Crystal record: HfZrNbS6 (Cm)

The starting structure is that of HfS2 (P-3m1), with 1/3 of the Hf replaced by Nb and 1/3 of the Hf replaced by Zr in one ordered arrangement.

How was it computed?
PBE+D3(BJ): plane-wave DFT (GPAW), gave the structure

Computing times, on virtual CPUs of a shared server
Method | k-points | One run
PBE+D3(BJ) (GPAW) | 9×9×4 | 3.9 min on 8 CPUs
One run is the wall time to compute the 9-atom cell from scratch, at fixed geometry with those k-points, plus any analysis of its bands, orbitals and charges, which differs between methods.

The density of states is a broadened average over interpolated bands, and can be 20% or more from the value at the Fermi level itself. The formation energy's elemental references include the S8 molecule. The k-mesh alone can make changes of about 3% in the density of states, so its trend here is hardly resolved.

Where are the atoms?
{"space_group": "Cm (No. 8)", "abc_angstrom": [12.946, 3.503, 8.36], "angles": [90, 105.13, 90], "sites": [["S", "2a", 0.8024, 0, 0.8679], ["S", "2a", 0.2013, 0, 0.1426], ["S", "2a", 0.4716, 0, 0.204], ["S", "2a", 0.8618, 0, 0.4596], ["S", "2a", 0.1307, 0, 0.5233], ["S", "2a", 0.5322, 0, 0.8019], ["Zr", "2a", 0.3303, 0, 0.6638], ["Nb", "2a", 0.6671, 0, 0.3345], ["Hf", "2a", 0.0027, 0, 0.0023]]}

What does the calculation predict?
Method | Formation energy (eV/atom) | Volume per atom (Å³) | Density of states at E_F (states/eV per atom)
PBE+D3(BJ) | −1.482 | 20.33 | 0.34

It has no band gap in PBE+D3(BJ), and the states at the Fermi level are mainly Nb d and S p.